Crystal record: PtNi3Ge2 (P-6m2)

The starting structure is that of Ni2Ge (P6_3/mmc), with 1/4 of the Ni replaced by Pt in one ordered arrangement.

Structure relaxed by r2SCAN in the program VASP. Relaxed separately: PBEsol (VASP), the machine-learned potential PET-OMat-S and N12 (VASP).

Computing times, on virtual CPUs of a shared AMD EPYC server
Method | k-points | One run
r2SCAN (VASP) | 11×11×8 | not given
r2SCAN (GPAW) | 11×11×8 | 2.4 min on 8 CPUs
PBEsol (VASP) | 11×11×8 | not given
N12 (VASP) | 11×11×8 | not given
LAK (VASP) | 11×11×8 | not given
PET-OMat-S | n/a | under 1 s on 1 CPU
One run is the wall time to compute the 6-atom cell from scratch, at fixed geometry with those k-points, plus any analysis of its bands, orbitals and charges, which differs between methods.

A machine-learned potential finds that this structure, once disturbed, distorts and gains at least 63 meV per atom. The properties listed below are for a state with no moment on Ni. N12 is a nonseparable gradient functional of the Minnesota family, fitted to molecules and solids. The density of states is a broadened average over interpolated bands, and can be 20% or more from the value at the Fermi level itself.

The crystal is hexagonal (P-6m2). Its primitive cell in JSON:
{"lattice_angstrom": [[4.106, 0.0, 0.0], [-2.053, 3.5559, 0.0], [0.0, 0.0, 5.2603]], "species": ["Ni", "Ni", "Ni", "Ge", "Ge", "Pt"], "fractional": [[0.3333, 0.6667, 0.0], [0.6667, 0.3333, 0.763], [0.6667, 0.3333, 0.237], [0.3333, 0.6667, 0.5], [0.0, 0.0, 0.0], [0.0, 0.0, 0.5]]}

Property | r2SCAN | PBEsol | PET-OMat-S | N12
Formation energy (eV/atom) | −0.192 | −0.265 | −0.219 | −0.399
Volume per atom (Å³) | 12.80 | 12.65 | 13.17 | 12.57
Density of states at E_F (states/eV per atom) | 0.59 | 0.61 | n/a | 0.58

It has no band gap in r2SCAN, and the states at the Fermi level are mainly Ni d.

At 0 K, PET-OMat-S finds it unstable against strain.